Relaxed structures: Li4SSe

The amount of As in Li4SSe was varied, by putting it in place of one S atom in cells of 42 and 24 atoms. In each cell the atoms and the lattice relaxed.

As substituting for S in Li4SSe (R-3m), 14.3% As, spin-polarized, relaxed in PBE (GPAW):
{"group": "R-3", "cell": {"a": 11.085, "c": 20.331}, "sites": [["As", "3b", 0, 0, 0.5], ["Li", "6c", 0, 0, 0.1283], ["Li", "6c", 0, 0, 0.3689], ["Li", "18f", 0.0467, 0.2371, 0.0452], ["Li", "18f", 0.0481, 0.2371, 0.7947], ["Li", "18f", 0.0485, 0.24, 0.2883], ["Li", "18f", 0.0498, 0.2454, 0.5368], ["S", "18f", 0.0443, 0.234, 0.1668], ["Se", "3a", 0, 0, 0], ["Se", "18f", 0.0484, 0.2389, 0.6665]]}

As substituting for S in Li4SSe (R-3m), 25% As, spin-polarized, relaxed in PBE (GPAW):
{"group": "R-3m", "cell": {"a": 8.414, "c": 20.367}, "sites": [["As", "3b", 0, 0, 0.5], ["Li", "6c", 0, 0, 0.1274], ["Li", "6c", 0, 0, 0.3725], ["Li", "18h", 0.0024, 0.5012, 0.6217], ["Li", "18h", 0.0089, 0.5044, 0.8713], ["S", "9d", 0, 0.5, 0.5], ["Se", "3a", 0, 0, 0], ["Se", "9e", 0, 0.5, 0]]}
